Crystal record: BeCd2HgSe4 (Pm)

BeCd2HgSe4 was derived from BeCd2HgTe4 (Pm; itself made from CdTe by substitution) by replacing Te by Se.

The geometry is from PBE (VASP, 450 eV cutoff) under symmetry constraints. Single-point runs followed with the hybrid HSE06@PBE (GPAW). Values from the machine-learned potential PET-OMAD-S follow a separate relaxation.

Computing times, on virtual CPUs of a shared server
Method | k-points | One run
PBE (VASP) | 4×6×3 | not given
SCAN (VASP) | 4×6×3 | not given
HSE06@PBE (GPAW) | 2×3×2 | 3.1 min on 2 CPUs
PET-OMAD-S | n/a | under 1 s on 1 CPU
One run is the wall time to compute the 8-atom cell from scratch, at fixed geometry with those k-points, plus any analysis of its bands, orbitals and charges, which differs between methods.

Spin-orbit coupling is left out of the properties listed below, though the crystal holds Hg.

The crystal is monoclinic (Pm). Its primitive cell in JSON:
{"lattice_angstrom": [[-0.0027, 6.0178, 0.0], [0.0, 0.0, -4.1672], [-8.4148, 0.0013, 0.0]], "species": ["Be", "Cd", "Cd", "Se", "Se", "Se", "Se", "Hg"], "fractional": [[0.487, 0.5, 0.7507], [0.9988, 0.0, 0.5239], [0.5039, 0.5, 0.2523], [0.6809, 0.0, 0.7472], [0.7751, 0.0, 0.2512], [0.2764, 0.5, 0.5306], [0.2816, 0.5, 0.9726], [0.9963, 0.0, 0.9715]]}

Property | Method and value
Band gap (eV) | PBE gives 0.46, HSE06@PBE gives 1.25
Formation energy (eV/atom) | PBE gives −0.510, PET-OMAD-S gives −0.496
Volume per atom (Å³) | PBE gives 26.38, PET-OMAD-S gives 24.95
Bulk modulus (GPa) | PBE gives 49, PET-OMAD-S gives 55
Harmonic-mean electron mass (m_e) | PBE gives 0.068
Harmonic-mean hole mass (m_e) | PBE gives 0.16

In PBE the gap is direct; the valence edge is mainly Se p.

At 0 K, PBE finds no imaginary vibration at the zone centre.